Relaxed structures: TiVO4

Films of TiVO4 with (110) faces were cut to different thicknesses. Each has the bulk's composition, and bare surfaces. Indices refer to the conventional cell of the ordered crystal (C2221). On the tetragonal axes of the simpler crystal in which Ti and V aren't told apart, (110) is of the type {112}. The in-plane lattice was held at the bulk's, and all atoms relaxed.

TiVO4 (C2221), spin-polarized, relaxed in PBEsol:
{"group": "C222_1", "cell": {"a": 5.287, "b": 9.388, "c": 5.288}, "sites": [["O", "4b", 0, 0.0428, 0.75], ["O", "4b", 0, 0.4539, 0.75], ["O", "8c", 0.2485, 0.2134, 0.5038], ["Ti", "4a", 0.2451, 0, 0.5], ["V", "4b", 0, 0.253, 0.75]]}

The (110) surface of TiVO4 (C2221), 4.6 Å film, spin-polarized, relaxed in r2SCAN:
12
Lattice="5.2889 0 0 0 5.4708 0 0 0 17.254" pbc="T T F"
O 5.004 1.678 6.687
O 4.206 4.473 6.703
V 4.156 0.513 7.695
Ti 5.085 3.232 7.677
O 1.573 3.34 8.222
O 2.455 0.587 8.271
O 4.217 2.331 9.032
O 5.099 5.085 8.983
Ti 2.44 2.44 9.577
V 1.511 5.159 9.558
O 1.561 1.199 10.551
O 2.359 3.994 10.567

The (110) surface of TiVO4 (C2221), 4.6 Å film, spin-polarized, relaxed in PBEsol:
12
Lattice="5.2879 0 0 0 5.3876 0 0 0 17.254" pbc="T T F"
O 4.99 1.664 6.676
O 4.19 4.413 6.7
V 4.173 0.497 7.712
Ti 5.085 3.188 7.694
O 1.584 3.311 8.207
O 2.451 0.589 8.266
O 4.228 2.275 9.047
O 5.095 4.996 8.988
V 1.529 5.088 9.542
Ti 2.441 2.398 9.56
O 1.546 1.173 10.554
O 2.346 3.921 10.578

The (110) surface of TiVO4 (C2221), 9.2 Å film, spin-polarized, relaxed in r2SCAN:
24
Lattice="5.2889 0 0 0 5.4708 0 0 0 21.8611" pbc="T T F"
O 4.795 1.804 6.545
O 3.957 4.544 6.537
V 4.106 0.477 7.458
Ti 5.151 3.332 7.613
O 0.075 5.299 8.411
O 1.534 3.276 8.499
O 2.73 0.614 8.56
O 4.211 2.73 8.884
V 1.439 5.036 9.738
Ti 2.563 2.336 9.8
O 1.235 1.245 10.579
O 2.581 3.925 10.754
O 5.226 4.583 11.107
O 3.879 1.792 11.282
Ti 5.208 0.701 12.061
V 4.084 3.472 12.124
O 1.566 0.307 12.978
O 0.086 2.423 13.301
O 4.178 5.232 13.362
O 2.719 3.209 13.45
Ti 2.507 5.175 14.248
V 1.462 2.561 14.403
O 2.151 1.233 15.316
O 1.312 3.964 15.324

The (110) surface of TiVO4 (C2221), 9.2 Å film, spin-polarized, relaxed in PBEsol:
24
Lattice="5.2879 0 0 0 5.3876 0 0 0 21.8611" pbc="T T F"
O 5.063 1.882 6.558
O 4.049 4.688 6.617
V 4.158 0.721 7.612
Ti 5.113 3.41 7.562
O 0.013 0.019 8.643
O 1.407 3.308 8.647
O 2.623 0.611 8.659
O 4.021 2.632 8.657
Ti 2.515 2.227 9.809
V 1.409 4.89 9.822
O 1.25 1.243 10.726
O 2.75 3.996 10.745
O 3.894 1.748 11.135
O 0.106 4.383 11.116
V 4.053 3.489 12.039
Ti 5.159 0.764 12.052
O 1.377 0.358 13.204
O 5.267 2.38 13.202
O 2.657 2.971 13.218
O 4.051 5.07 13.214
V 1.514 2.27 14.249
Ti 2.469 4.969 14.299
O 1.405 3.691 15.244
O 2.419 1.109 15.303

The (110) surface of TiVO4 (C2221), 13.8 Å film, spin-polarized, relaxed in r2SCAN:
36
Lattice="5.2889 0 0 0 5.4708 0 0 0 26.4683" pbc="T T F"
O 5.01 1.874 6.512
O 4.052 4.724 6.58
Ti 5.107 3.403 7.502
V 4.123 0.676 7.567
O 5.278 0.069 8.587
O 2.619 0.62 8.598
O 4.002 2.695 8.61
O 1.379 3.379 8.64
V 1.364 4.936 9.753
Ti 2.595 2.26 9.858
O 1.32 1.231 10.707
O 2.713 3.931 10.773
O 3.936 1.79 11.096
O 0.087 4.578 11.089
Ti 5.253 0.879 12.038
V 4.051 3.648 12.104
O 5.242 2.599 13.022
O 4.013 5.264 13.045
O 1.369 0.609 13.423
O 2.597 3.274 13.447
V 1.407 2.225 14.364
Ti 2.608 4.994 14.431
O 2.732 1.295 15.379
O 1.291 4.083 15.372
O 0.069 1.942 15.695
O 3.965 4.642 15.761
Ti 5.239 3.613 16.61
V 4.008 0.937 16.715
O 4.023 2.494 17.829
O 2.634 0.333 17.881
O 1.358 3.177 17.858
O 5.264 5.253 17.871
V 1.479 5.197 18.902
Ti 2.462 2.47 18.966
O 1.408 1.149 19.888
O 2.365 3.999 19.956

The (110) surface of TiVO4 (C2221), 13.8 Å film, spin-polarized, relaxed in PBEsol:
36
Lattice="5.2879 0 0 0 5.3876 0 0 0 26.4683" pbc="T T F"
O 5.044 1.91 6.537
O 4.055 4.711 6.608
Ti 5.113 3.423 7.54
V 4.136 0.746 7.604
O 0.009 0.09 8.633
O 4.005 2.668 8.64
O 1.395 3.332 8.646
O 2.621 0.634 8.665
Ti 2.545 2.249 9.82
V 1.341 4.894 9.816
O 1.283 1.237 10.751
O 2.712 4.01 10.756
O 0.078 4.371 11.025
O 3.897 1.844 11.149
V 4.053 3.619 12.005
Ti 5.249 0.98 12.128
O 4.041 5.202 13.029
O 5.268 2.571 13.081
O 1.397 0.582 13.439
O 2.624 3.213 13.388
Ti 2.605 4.804 14.34
V 1.409 2.164 14.463
O 1.253 3.939 15.319
O 2.722 1.413 15.443
O 0.068 1.774 15.713
O 3.927 4.547 15.717
Ti 5.189 3.534 16.648
V 3.985 0.89 16.652
O 2.653 0.306 17.835
O 4.039 2.452 17.822
O 1.361 3.115 17.829
O 5.265 5.15 17.803
Ti 2.469 2.36 18.929
V 1.492 5.037 18.864
O 1.411 1.073 19.86
O 2.4 3.874 19.932
